Relaxed structures from a DFT study of Ga on Y's site in YOF (R-3m)

They can include metastable forms and reference structures, such as a clean host or a free molecule. Learned potentials proposed many of the starting structures, and made any amorphous part.

A periodic cell (F44GaO44Y43, charge +3, atomic moments summing to 0.9 μB), relaxed in r2SCAN:
132
Lattice="-1.8981 -1.0959 12.5995 -11.3886 2.1917 -6.2998 3.7962 -10.9587 -6.2998" pbc="T T T"
O -7.848 -8.622 -10.199
O -7.557 -4.327 -8.619
O -5.809 -7.903 -8.545
Y -3.693 -8.808 -8.021
Y -5.72 -5.506 -8.01
Ga -7.046 -9.084 -7.811
F -3.84 -6.638 -7.056
F -7.701 -6.5 -7.053
F -1.875 -9.888 -6.996
F -9.469 -3.232 -6.986
F -7.491 -8.816 -5.97
F -0.056 -8.739 -5.674
F -3.731 -8.767 -5.59
F -5.683 -5.515 -5.643
F -1.903 -5.519 -5.648
F -9.561 -5.441 -5.626
F -7.58 -2.183 -5.601
F -9.682 1.204 -5.435
Y 1.721 -9.755 -4.838
Y -7.559 -6.565 -4.62
Y -3.786 -6.587 -4.591
Y -0.013 -6.546 -4.56
Y -5.675 -3.297 -4.568
Y -5.648 -9.888 -4.535
Y -1.917 -9.864 -4.526
Y -9.462 -3.319 -4.535
Y -7.564 -0.028 -4.544
O -5.706 -7.701 -4.047
O -1.865 -7.676 -4
O -7.572 -4.409 -4.026
O -3.783 -4.404 -4.024
O -9.499 -1.13 -3.978
O -5.684 -1.11 -4.001
O 1.883 -7.77 -3.928
O 2.912 -10.447 -2.758
O -5.687 -9.869 -2.284
O -7.562 -6.584 -2.316
O -3.791 -6.599 -2.328
O 0.005 -6.521 -2.273
O -9.44 -3.323 -2.266
O -5.672 -3.304 -2.289
O -1.9 -3.282 -2.311
O -7.553 -0.034 -2.3
O -3.777 -0.01 -2.307
O -1.932 -9.877 -2.245
O -11.247 0.206 -2.229
Y -9.432 -7.678 -1.785
Y -5.676 -7.674 -1.76
Y -1.901 -7.654 -1.759
Y -0.014 -4.342 -1.761
Y -1.891 -1.11 -1.777
Y 1.944 -7.462 -1.682
Y -7.551 -4.418 -1.728
Y -3.784 -4.402 -1.743
Y -9.398 -1.167 -1.699
Y -5.648 -1.122 -1.725
F 0.446 -9.018 -1.099
F -7.563 -8.779 -0.671
F -3.802 -8.742 -0.665
F -9.473 -5.541 -0.664
F -5.656 -5.499 -0.677
F -1.919 -5.475 -0.675
F -3.747 -2.181 -0.662
F 0.02 -2.196 -0.665
F -7.534 -2.205 -0.649
F -9.294 0.994 -0.605
F -1.707 -7.771 0.571
F -0.06 -10.906 0.677
F -9.486 -7.779 0.71
F -5.699 -7.667 0.698
F -7.583 -4.443 0.709
F -3.765 -4.352 0.724
F 0.012 -4.386 0.689
F -9.477 -1.133 0.701
F -5.614 -1.069 0.749
F -1.817 -1.043 0.72
Y -3.75 -8.772 1.705
Y -7.455 -8.725 1.693
Y -9.465 -5.479 1.734
Y -5.663 -5.481 1.738
Y -1.871 -5.485 1.743
Y 0.031 -2.327 1.704
Y -11.373 -2.185 1.719
Y -7.58 -2.207 1.748
Y -3.783 -2.21 1.743
Y 0.044 -8.779 1.757
O 1.976 -9.892 2.218
O -3.74 -6.596 2.25
O -1.888 -9.858 2.28
O -5.662 -9.848 2.297
O -7.58 -6.642 2.337
O 0.006 -6.569 2.317
O -9.48 -3.293 2.284
O -5.694 -3.304 2.291
O -1.83 -3.268 2.338
O -7.579 -0.016 2.31
O -11.386 0.051 2.253
O -3.703 0.071 2.396
O -3.769 -8.769 3.994
O 0.052 -8.784 3.973
O -5.688 -5.522 4
O -1.891 -5.457 4.018
O -3.825 -2.259 3.985
O -11.389 -2.163 3.974
O -7.603 -2.186 4.035
Y -1.892 -9.855 4.504
Y -11.403 0.018 4.524
Y -3.77 -6.583 4.553
Y 0.013 -6.581 4.571
Y -5.722 -3.353 4.568
Y -1.898 -3.263 4.598
Y -9.48 -3.242 4.564
Y -3.947 -0.147 4.633
Y -7.621 -0.001 4.597
F -0.017 -10.939 5.55
F -1.852 -7.676 5.594
F -7.596 -4.428 5.609
F -3.783 -4.387 5.611
F 0.028 -4.347 5.56
F -5.71 -1.147 5.619
F -2.013 -1.036 5.551
F -9.587 -1.044 5.68
F -1.871 -3.269 6.949
F 0.022 -6.609 7.014
F -5.7 -3.307 6.979
F -7.589 -0.013 6.987
Y -3.806 -4.39 8.005
Y -5.701 -1.111 8.039
Y -1.914 -1.108 7.975
O -1.903 -5.47 8.56
O -3.786 -2.192 8.552
O -1.904 -1.097 10.286

A periodic cell (F22GaO22Y21, charge +3, net moment 1 μB), relaxed in HSE06:
66
Lattice="7.5924 -6.5752 0 -7.5924 -2.1917 6.2998 -1.8981 -7.6711 -6.2998" pbc="T T T"
F -0.234 -8.653 -5.356
Y 3.562 -13.016 -4.833
Y -1.902 -9.984 -4.573
Y 1.86 -9.815 -4.519
O -0.019 -10.995 -3.968
O 1.902 -7.597 -4.013
O 1.956 -14.154 -3.891
O 3.739 -11.035 -3.925
O -2.23 -7.464 -3.852
O -2.809 -7.137 -2.724
O 5.7 -9.766 -2.354
O -0.072 -13.203 -2.265
O 1.901 -9.795 -2.282
O -1.756 -9.652 -2.227
O -0.14 -6.811 -2.223
Y 5.711 -7.622 -1.795
Y 0.067 -11.019 -1.737
Y -3.849 -10.913 -1.683
Y 3.839 -10.737 -1.682
Y -5.863 -7.811 -1.665
Y 1.962 -7.634 -1.733
Y -0.076 -4.394 -1.701
Ga -1.349 -8.005 -1.486
F 2.286 -12.268 -1.126
F 1.796 -5.514 -0.758
F -1.938 -11.981 -0.737
F -3.984 -8.758 -0.691
F 3.838 -8.698 -0.679
F -2.009 -5.299 -0.706
F 0.005 -2.235 -0.656
F -5.812 -11.955 -0.595
F -7.599 -8.825 -0.626
F 0.176 -8.887 -0.543
F -1.838 -7.687 0.306
F 0.134 -11.204 0.591
F 3.668 -4.357 0.615
F -1.939 -14.278 0.69
F -3.813 -11.007 0.745
F -5.808 -7.572 0.698
F 5.767 -7.587 0.719
F -0.019 -4.378 0.732
F -3.887 -4.296 0.724
F 1.98 -7.608 0.769
Y -1.892 -12.062 1.723
Y -3.781 -8.769 1.686
Y -7.514 -8.704 1.736
Y -1.947 -5.424 1.731
Y 0.038 -8.744 1.787
Y 3.788 -8.743 1.781
Y -5.7 -5.473 1.796
Y 1.846 -5.501 1.777
O -1.851 -9.826 2.199
O -3.773 -6.591 2.224
O 1.86 -9.858 2.323
O -0.094 -6.569 2.279
O -7.629 -6.638 2.393
O -1.873 -3.241 2.355
O -3.778 -8.75 3.958
O -0.016 -8.727 4.037
O -5.728 -5.492 3.991
O -1.985 -5.414 4.014
O -3.862 -2.237 3.984
Y -3.849 -6.556 4.49
Y -0.091 -6.529 4.543
Y -5.75 -3.317 4.56
F -1.979 -7.615 5.56

A periodic cell (F22GaO22Y21, charge +2), relaxed in HSE06:
66
Lattice="7.5924 -6.5752 0 -7.5924 -2.1917 6.2998 -1.8981 -7.6711 -6.2998" pbc="T T T"
F -0.156 -8.697 -5.462
Y 3.671 -13.087 -4.734
Y -1.92 -9.895 -4.541
Y 1.866 -9.839 -4.52
O -0.027 -10.964 -3.962
O -2.053 -7.573 -4.002
O 1.875 -7.614 -3.996
O 1.945 -14.167 -3.885
O 3.755 -11.035 -3.917
O -2.803 -7.15 -2.795
O 5.701 -9.756 -2.352
O -0.067 -13.178 -2.261
O 1.903 -9.815 -2.274
O -1.788 -9.664 -2.21
O -0.131 -6.769 -2.194
Y 5.704 -7.613 -1.784
Y 0.04 -10.979 -1.734
Y -3.84 -10.909 -1.688
Y 3.852 -10.761 -1.694
Y -5.857 -7.812 -1.666
Y 1.932 -7.649 -1.72
Y -0.072 -4.391 -1.684
Ga -1.477 -7.922 -1.602
F 2.326 -12.295 -1.113
F -1.939 -11.963 -0.735
F -4.02 -8.796 -0.655
F 3.809 -8.725 -0.69
F 1.824 -5.499 -0.725
F -1.991 -5.252 -0.662
F -0.019 -2.208 -0.663
F -5.777 -11.992 -0.615
F 0.128 -8.859 -0.577
F -7.62 -8.81 -0.645
F -1.889 -7.659 0.262
F 0.141 -11.196 0.592
F -1.921 -14.2 0.663
F -5.818 -7.571 0.71
F 5.673 -7.639 0.681
F 0.001 -4.357 0.741
F 3.724 -4.377 0.663
F -3.901 -4.311 0.738
F -3.819 -11.017 0.759
F 1.969 -7.614 0.759
Y -1.894 -12.056 1.729
Y -3.807 -8.763 1.695
Y -1.933 -5.424 1.725
Y -7.585 -8.724 1.773
Y 0.025 -8.738 1.757
Y 3.778 -8.749 1.781
Y -5.699 -5.49 1.813
Y 1.863 -5.474 1.777
O -1.865 -9.81 2.194
O -3.766 -6.591 2.248
O 1.841 -9.863 2.322
O -0.08 -6.567 2.269
O -7.63 -6.632 2.406
O -1.876 -3.239 2.354
O -3.79 -8.755 3.978
O -0.021 -8.726 4.022
O -5.715 -5.497 4.014
O -1.964 -5.422 4.017
O -3.871 -2.244 3.987
Y -3.825 -6.564 4.528
Y -0.078 -6.533 4.546
Y -5.756 -3.316 4.571
F -1.942 -7.628 5.596

A periodic cell (F22GaO22Y21, charge +1, net moment 1 μB), relaxed in HSE06:
66
Lattice="7.5924 -6.5752 0 -7.5924 -2.1917 6.2998 -1.8981 -7.6711 -6.2998" pbc="T T T"
F -0.093 -8.739 -5.538
Y 3.729 -13.123 -4.689
Y -1.91 -9.855 -4.54
Y 1.878 -9.857 -4.532
O -2.021 -7.587 -4.069
O 3.775 -11.051 -3.963
O 1.85 -7.633 -3.979
O 1.954 -14.174 -3.926
O -0.034 -10.933 -3.932
O 5.692 -9.791 -2.37
O -0.02 -13.173 -2.275
O 1.949 -9.863 -2.318
O -3.322 -6.844 -2.31
O -1.843 -9.594 -2.207
O -0.202 -6.762 -2.197
Ga -1.738 -7.764 -1.803
Y 5.694 -7.64 -1.785
Y -3.827 -10.918 -1.705
Y 0.049 -10.938 -1.711
Y 3.873 -10.909 -1.74
Y -5.723 -7.757 -1.709
Y 1.893 -7.7 -1.712
Y -0.044 -4.392 -1.695
F 2.11 -12.159 -0.886
F -1.92 -11.944 -0.776
F 1.816 -5.512 -0.771
F -5.73 -11.994 -0.66
F -7.569 -8.794 -0.673
F 3.798 -8.798 -0.702
F -0.018 -2.213 -0.692
F -4.063 -8.91 -0.577
F 0.269 -8.934 -0.555
F -1.907 -5.16 -0.585
F -1.867 -7.669 0.2
F -1.885 -14.178 0.627
F 0.057 -11.169 0.672
F 5.665 -7.674 0.656
F -5.781 -7.599 0.728
F 3.709 -4.371 0.659
F -3.803 -11.055 0.783
F 1.997 -7.586 0.754
F -3.863 -4.348 0.771
F 0.072 -4.338 0.756
Y -1.889 -12.06 1.726
Y -3.822 -8.781 1.715
Y 3.786 -8.759 1.747
Y 0.014 -8.749 1.713
Y -1.906 -5.436 1.726
Y -7.607 -8.745 1.754
Y -5.692 -5.497 1.777
Y 1.882 -5.461 1.785
O -1.879 -9.805 2.21
O 1.85 -9.857 2.292
O -3.745 -6.613 2.251
O -0.054 -6.578 2.26
O -1.852 -3.251 2.347
O -7.608 -6.648 2.396
O -3.8 -8.781 3.999
O -0.015 -8.739 4.012
O -5.688 -5.485 3.994
O -1.934 -5.45 4.013
O -3.846 -2.217 3.953
Y -3.809 -6.58 4.525
Y -0.032 -6.55 4.535
Y -5.731 -3.294 4.546
F -1.927 -7.643 5.614

A periodic cell (F22GaO22Y21), relaxed in HSE06:
66
Lattice="7.5924 -6.5752 0 -7.5924 -2.1917 6.2998 -1.8981 -7.6711 -6.2998" pbc="T T T"
F 0.036 -8.821 -5.635
Y 3.78 -13.151 -4.638
Y -1.893 -9.883 -4.626
Y 1.902 -9.859 -4.544
O -1.9 -7.654 -4.24
O 3.784 -11.052 -3.968
O 1.862 -7.632 -3.983
O 1.96 -14.189 -3.946
O -0.033 -10.929 -3.935
O 0.031 -13.141 -2.256
O 1.94 -9.872 -2.334
O 5.685 -9.845 -2.331
O -1.888 -9.557 -2.284
Ga -1.893 -7.673 -2.299
O -0.25 -6.751 -2.266
O -3.53 -6.736 -2.261
Y 5.678 -7.667 -1.752
Y 3.857 -10.99 -1.719
Y -3.813 -10.907 -1.733
Y 0.032 -10.896 -1.705
Y -5.629 -7.701 -1.709
Y 1.869 -7.714 -1.72
Y -0.061 -4.427 -1.706
F 2.001 -12.063 -0.774
F -1.914 -11.912 -0.809
F 1.809 -5.531 -0.801
F -5.666 -12.026 -0.711
F -7.565 -8.787 -0.681
F 3.765 -8.818 -0.701
F -0.036 -2.204 -0.689
F -4.003 -8.916 -0.561
F -1.897 -5.244 -0.57
F 0.24 -8.908 -0.54
F -1.874 -14.134 0.617
F 0 -11.126 0.706
F 5.628 -7.697 0.656
F -5.741 -7.594 0.701
F 1.991 -7.581 0.745
F 0.09 -4.37 0.721
F 3.714 -4.372 0.671
F -3.787 -11.055 0.781
F -1.903 -7.653 0.774
F -3.841 -4.366 0.78
Y -7.567 -8.758 1.666
Y -3.77 -8.755 1.732
Y 3.785 -8.766 1.741
Y -0.028 -8.728 1.73
Y -1.907 -5.498 1.735
Y -1.897 -12.068 1.758
Y -5.712 -5.479 1.784
Y 1.908 -5.465 1.804
O -1.883 -9.87 2.289
O 1.853 -9.847 2.293
O -3.818 -6.578 2.322
O 0.018 -6.549 2.316
O -1.844 -3.266 2.327
O -7.598 -6.657 2.376
O -3.799 -8.78 4.018
O -0.025 -8.74 4.027
O -5.724 -5.469 4.023
O -1.908 -5.475 4.008
O -3.825 -2.193 3.957
Y -5.717 -3.281 4.542
Y -3.817 -6.567 4.551
Y 0.002 -6.544 4.553
F -1.918 -7.646 5.636

A periodic cell (F22GaO22Y21, charge -1, net moment 1 μB), relaxed in HSE06:
66
Lattice="7.5924 -6.5752 0 -7.5924 -2.1917 6.2998 -1.8981 -7.6711 -6.2998" pbc="T T T"
F 0.014 -8.793 -5.63
Y 3.79 -13.155 -4.578
Y -1.891 -9.883 -4.579
Y 1.916 -9.862 -4.56
O -1.894 -7.669 -4.103
O 3.802 -10.997 -4.003
O 0.016 -10.944 -3.986
O 1.9 -7.666 -4.017
O 0.024 -13.14 -2.277
O -5.717 -9.872 -2.338
O 1.933 -9.867 -2.332
O 5.685 -9.853 -2.324
O -1.892 -9.802 -2.334
O -3.734 -6.616 -2.318
O -0.045 -6.623 -2.323
Ga -1.891 -7.679 -2.098
Y -3.787 -10.919 -1.75
Y 5.682 -7.673 -1.751
Y 3.827 -10.998 -1.737
Y 0.008 -10.912 -1.733
Y -5.644 -7.679 -1.732
Y 1.87 -7.687 -1.742
Y -0.039 -4.427 -1.725
F -5.683 -12.04 -0.706
F -1.905 -12.012 -0.737
F 1.932 -12.043 -0.713
F -7.576 -8.779 -0.694
F 3.786 -8.79 -0.696
F 1.875 -5.49 -0.717
F -0.027 -2.194 -0.694
F -3.992 -8.89 -0.589
F 0.203 -8.884 -0.583
F -1.897 -5.259 -0.584
F -1.879 -14.209 0.655
F -3.777 -11.026 0.729
F -0.018 -11.044 0.709
F 5.664 -7.679 0.673
F -5.74 -7.613 0.71
F 1.95 -7.617 0.723
F -3.853 -4.37 0.744
F 0.068 -4.366 0.723
F 3.778 -4.379 0.677
F -1.905 -7.655 0.879
Y -1.899 -12.063 1.744
Y -7.572 -8.761 1.723
Y -3.775 -8.75 1.723
Y 3.782 -8.769 1.733
Y -0.031 -8.738 1.72
Y -1.907 -5.498 1.729
Y -5.721 -5.472 1.762
Y 1.914 -5.469 1.77
O -1.897 -9.88 2.301
O 1.859 -9.851 2.296
O -7.607 -6.6 2.331
O -3.833 -6.56 2.32
O 3.819 -6.562 2.311
O 0.03 -6.549 2.315
O -1.892 -3.282 2.29
O -3.799 -8.769 4.008
O -0.019 -8.749 4.013
O -5.72 -5.47 4.018
O -1.904 -5.477 4.003
Y -5.712 -3.279 4.546
Y -3.811 -6.569 4.552
Y 0.006 -6.552 4.553
F -1.905 -7.658 5.618

A periodic cell (F22GaO22Y21, charge -2), relaxed in HSE06:
66
Lattice="7.5924 -6.5752 0 -7.5924 -2.1917 6.2998 -1.8981 -7.6711 -6.2998" pbc="T T T"
F 0.033 -8.784 -5.637
Y 1.935 -9.863 -4.566
Y 3.808 -13.153 -4.526
Y -1.888 -9.864 -4.538
O -1.886 -7.676 -4.11
O 0.061 -10.947 -4.015
O 3.833 -10.945 -4.021
O 1.93 -7.693 -4.037
O -1.897 -10.058 -2.366
O -3.973 -6.473 -2.35
O 0.195 -6.464 -2.354
O 0.012 -13.141 -2.285
O 1.937 -9.862 -2.33
O 5.688 -9.825 -2.31
Y -3.792 -10.94 -1.757
Ga -1.895 -7.688 -1.835
Y 3.806 -10.969 -1.745
Y 0.012 -10.934 -1.745
Y -5.679 -7.665 -1.74
Y 1.892 -7.667 -1.75
Y 5.686 -7.66 -1.744
Y -0.02 -4.387 -1.732
F -5.688 -12.06 -0.703
F -1.894 -12.087 -0.673
F -7.594 -8.768 -0.696
F 3.792 -8.759 -0.687
F -0.019 -2.167 -0.687
F 1.852 -12.023 -0.638
F -4.016 -8.876 -0.601
F 0.209 -8.877 -0.605
F 1.951 -5.436 -0.64
F -1.896 -5.224 -0.579
F -1.885 -14.235 0.677
F -3.765 -10.999 0.685
F -0.046 -10.973 0.722
F 5.66 -7.67 0.675
F -5.744 -7.621 0.731
F 1.918 -7.622 0.708
F -3.879 -4.365 0.718
F 0.064 -4.353 0.729
F 3.841 -4.378 0.697
F -1.911 -7.643 0.944
Y -1.899 -12.043 1.74
Y 3.77 -8.767 1.731
Y -3.792 -8.743 1.723
Y -0.032 -8.734 1.721
Y -1.91 -5.479 1.73
Y -7.586 -8.758 1.774
Y -5.734 -5.458 1.755
Y 1.921 -5.461 1.757
O -1.913 -9.863 2.309
O 1.852 -9.844 2.3
O 3.787 -6.598 2.287
O -7.623 -6.542 2.303
O -3.845 -6.539 2.321
O 0.031 -6.536 2.315
O -1.938 -3.283 2.262
O -3.796 -8.75 4.004
O -0.016 -8.744 4.006
O -5.714 -5.454 4.024
O -1.903 -5.477 3.999
O -3.83 -2.209 3.968
Y -3.809 -6.562 4.556
Y 0.004 -6.55 4.561
Y -5.712 -3.267 4.555
F -1.899 -7.656 5.6

A periodic cell (F22GaO22Y21, charge +1, net moment 1 μB), relaxed in HSE06:
66
Lattice="7.5924 -6.5752 0 -7.5924 -2.1917 6.2998 -1.8981 -7.6711 -6.2998" pbc="T T T"
F -0.08 -8.743 -5.555
Y 3.73 -13.121 -4.744
Y -1.916 -9.885 -4.593
Y 1.885 -9.847 -4.538
O -2.019 -7.593 -4.044
O 1.864 -7.629 -3.996
O 1.985 -14.166 -3.92
O 3.777 -11.076 -3.946
O -0.027 -10.931 -3.95
O 5.694 -9.811 -2.354
O 0 -13.159 -2.267
O 1.941 -9.849 -2.315
O -1.837 -9.627 -2.24
O -3.334 -6.845 -2.201
O -0.175 -6.752 -2.229
Ga -1.695 -7.792 -2.101
Y 5.695 -7.646 -1.792
Y -3.832 -10.927 -1.72
Y 0.047 -10.932 -1.717
Y 3.864 -10.884 -1.719
Y -5.733 -7.759 -1.702
Y 1.903 -7.686 -1.725
Y -0.053 -4.401 -1.703
F 2.132 -12.164 -0.896
F -1.925 -11.948 -0.785
F 1.821 -5.509 -0.778
F -5.731 -12 -0.673
F -7.574 -8.791 -0.685
F 3.797 -8.787 -0.71
F -0.027 -2.205 -0.691
F -4.037 -8.906 -0.584
F 0.218 -8.893 -0.566
F -1.916 -5.207 -0.592
F -1.891 -14.191 0.621
F 0.054 -11.167 0.644
F 5.664 -7.668 0.648
F -1.903 -7.645 0.63
F -5.781 -7.594 0.706
F 2.005 -7.58 0.744
F 3.72 -4.369 0.654
F 0.069 -4.349 0.731
F -3.799 -11.069 0.774
F -3.865 -4.34 0.757
Y -1.89 -12.07 1.732
Y -3.772 -8.752 1.706
Y 3.783 -8.764 1.747
Y -7.581 -8.743 1.708
Y -0.023 -8.716 1.709
Y -1.917 -5.49 1.718
Y -5.71 -5.48 1.777
Y 1.898 -5.457 1.788
O -1.871 -9.86 2.237
O 1.84 -9.845 2.283
O -3.81 -6.579 2.285
O -0.007 -6.544 2.289
O -1.857 -3.257 2.331
O -7.614 -6.651 2.379
O -3.79 -8.771 3.992
O -0.027 -8.726 4.011
O -5.725 -5.472 4
O -1.94 -5.459 4.007
O -3.849 -2.217 3.953
Y -3.832 -6.566 4.522
Y -0.027 -6.534 4.529
Y -5.743 -3.289 4.53
F -1.932 -7.638 5.602

A periodic cell (F22GaO22Y21, charge +3, net moment 1 μB), relaxed in DD-RSH-CAM:
66
Lattice="7.5924 -6.5752 0 -7.5924 -2.1917 6.2998 -1.8981 -7.6711 -6.2998" pbc="T T T"
F -0.237 -8.651 -5.331
Y 3.565 -13.018 -4.836
Y -1.896 -9.989 -4.574
Y 1.863 -9.818 -4.516
O -0.013 -11.001 -3.966
O 1.904 -7.595 -4.012
O 1.959 -14.153 -3.887
O 3.743 -11.041 -3.918
O -2.225 -7.463 -3.855
O -2.772 -7.159 -2.732
O 5.697 -9.757 -2.357
O -0.08 -13.209 -2.267
O 1.901 -9.791 -2.284
O -1.742 -9.649 -2.233
O -0.136 -6.824 -2.226
Y 5.711 -7.615 -1.791
Y 0.068 -11.023 -1.739
Y -3.858 -10.916 -1.68
Y 3.838 -10.726 -1.678
Y -5.877 -7.815 -1.659
Y 1.967 -7.632 -1.73
Y -0.074 -4.385 -1.696
Ga -1.317 -8.024 -1.497
F 2.296 -12.275 -1.161
F 1.793 -5.512 -0.762
F -1.944 -11.978 -0.743
F -4.021 -8.793 -0.672
F 3.832 -8.695 -0.677
F -1.997 -5.255 -0.689
F 0.014 -2.235 -0.654
F -5.816 -11.943 -0.587
F -7.594 -8.837 -0.618
F 0.17 -8.886 -0.545
F -1.843 -7.692 0.251
F 0.14 -11.224 0.58
F 3.672 -4.362 0.614
F -1.941 -14.269 0.685
F -5.819 -7.558 0.696
F 5.764 -7.587 0.715
F -0.014 -4.373 0.739
F -3.894 -4.295 0.727
F -3.809 -11.017 0.755
F 1.976 -7.608 0.777
Y -1.89 -12.058 1.726
Y -3.784 -8.767 1.687
Y -7.509 -8.702 1.735
Y -1.951 -5.413 1.732
Y 0.034 -8.735 1.788
Y 3.782 -8.746 1.782
Y -5.704 -5.477 1.804
Y 1.843 -5.502 1.776
O -1.851 -9.816 2.196
O -3.773 -6.589 2.226
O 1.847 -9.859 2.323
O -0.104 -6.564 2.278
O -7.635 -6.641 2.406
O -1.872 -3.234 2.36
O -3.777 -8.753 3.959
O -0.015 -8.725 4.036
O -5.72 -5.492 3.992
O -1.991 -5.41 4.015
O -3.868 -2.236 3.974
Y -3.844 -6.564 4.495
Y -0.1 -6.53 4.545
Y -5.75 -3.316 4.556
F -1.977 -7.611 5.559

A periodic cell (F22GaO22Y21, charge +2), relaxed in DD-RSH-CAM:
66
Lattice="7.5924 -6.5752 0 -7.5924 -2.1917 6.2998 -1.8981 -7.6711 -6.2998" pbc="T T T"
F -0.152 -8.701 -5.448
Y 3.674 -13.089 -4.72
Y -1.914 -9.894 -4.541
Y 1.872 -9.838 -4.521
O -0.021 -10.97 -3.96
O -2.046 -7.576 -4.011
O 1.877 -7.61 -3.995
O 1.94 -14.171 -3.879
O 3.757 -11.032 -3.913
O -2.76 -7.172 -2.818
O 5.702 -9.746 -2.355
O -0.075 -13.183 -2.261
O 1.9 -9.812 -2.277
O -1.767 -9.66 -2.215
O -0.124 -6.786 -2.195
Y 5.7 -7.611 -1.783
Y 0.033 -10.975 -1.732
Y -3.846 -10.911 -1.684
Y 3.849 -10.75 -1.694
Y -5.866 -7.815 -1.663
Y 1.93 -7.649 -1.719
Y -0.072 -4.388 -1.68
Ga -1.459 -7.932 -1.62
F 2.341 -12.305 -1.149
F -1.947 -11.954 -0.74
F 3.801 -8.727 -0.695
F 1.816 -5.502 -0.731
F -0.013 -2.208 -0.665
F -5.777 -11.989 -0.613
F 0.132 -8.864 -0.573
F -7.612 -8.814 -0.64
F -4.059 -8.829 -0.636
F -1.983 -5.204 -0.647
F -1.889 -7.662 0.193
F 0.146 -11.215 0.587
F -1.925 -14.193 0.661
F -5.828 -7.563 0.714
F 5.671 -7.634 0.682
F 3.73 -4.385 0.667
F -3.904 -4.305 0.746
F 0.005 -4.348 0.749
F -3.816 -11.024 0.769
F 1.968 -7.613 0.771
Y -1.898 -12.06 1.73
Y -3.816 -8.774 1.698
Y -1.936 -5.406 1.732
Y -7.584 -8.729 1.774
Y 0.032 -8.737 1.755
Y 3.774 -8.744 1.78
Y -5.703 -5.489 1.82
Y 1.865 -5.476 1.779
O -1.862 -9.801 2.191
O -3.765 -6.596 2.248
O 1.836 -9.865 2.328
O -0.093 -6.565 2.267
O -7.632 -6.634 2.416
O -1.877 -3.231 2.362
O -3.789 -8.748 3.978
O -0.025 -8.721 4.023
O -5.714 -5.496 4.011
O -1.969 -5.425 4.017
O -3.879 -2.249 3.98
Y -3.827 -6.562 4.534
Y -0.082 -6.528 4.55
Y -5.757 -3.314 4.573
F -1.944 -7.625 5.603

A periodic cell (F22GaO22Y21, charge +1, net moment 1 μB), relaxed in DD-RSH-CAM:
66
Lattice="7.5924 -6.5752 0 -7.5924 -2.1917 6.2998 -1.8981 -7.6711 -6.2998" pbc="T T T"
F -0.069 -8.76 -5.549
Y 3.774 -13.15 -4.768
Y 1.885 -9.867 -4.539
Y -1.9 -9.818 -4.538
O -2.03 -7.588 -3.966
O 1.847 -7.633 -3.985
O 2.016 -14.156 -3.895
O 3.803 -11.118 -3.928
O -0.02 -10.928 -3.933
O 5.685 -9.781 -2.371
O -0.029 -13.177 -2.291
O 1.956 -9.848 -2.341
O -1.823 -9.618 -2.195
O -0.178 -6.766 -2.179
O -3.384 -6.82 -1.998
Ga -1.706 -7.786 -1.903
Y 5.699 -7.641 -1.807
Y -3.835 -10.923 -1.708
Y 0.049 -10.939 -1.709
Y 3.852 -10.874 -1.716
Y -5.762 -7.755 -1.678
Y 1.899 -7.693 -1.719
Y -0.044 -4.392 -1.687
F 2.087 -12.137 -0.906
F -1.945 -11.964 -0.786
F 1.829 -5.501 -0.775
F -5.717 -12.004 -0.679
F -7.586 -8.805 -0.674
F 3.786 -8.783 -0.695
F -0.015 -2.199 -0.706
F -1.907 -5.1 -0.563
F -4.12 -8.963 -0.546
F 0.351 -8.98 -0.531
F -1.812 -7.71 0.097
F -1.886 -14.199 0.614
F 0.046 -11.25 0.64
F 5.678 -7.66 0.629
F -5.81 -7.579 0.716
F 3.73 -4.375 0.652
F -3.805 -11.093 0.813
F 2.017 -7.556 0.784
F -3.875 -4.333 0.788
F 0.086 -4.322 0.756
Y -1.887 -12.08 1.732
Y -3.833 -8.794 1.714
Y 0.005 -8.719 1.696
Y -1.908 -5.401 1.723
Y -7.64 -8.77 1.762
Y 3.781 -8.746 1.753
Y -5.711 -5.497 1.773
Y 1.899 -5.442 1.778
O -1.874 -9.806 2.195
O -3.748 -6.617 2.232
O -0.06 -6.556 2.246
O 1.828 -9.852 2.281
O -1.852 -3.224 2.344
O -7.626 -6.668 2.412
O -3.863 -2.215 3.948
O -3.795 -8.779 3.989
O -0.024 -8.723 3.998
O -5.691 -5.482 3.98
O -1.943 -5.443 3.991
Y -3.816 -6.571 4.507
Y -0.039 -6.535 4.513
Y -5.743 -3.289 4.535
F -1.931 -7.627 5.588
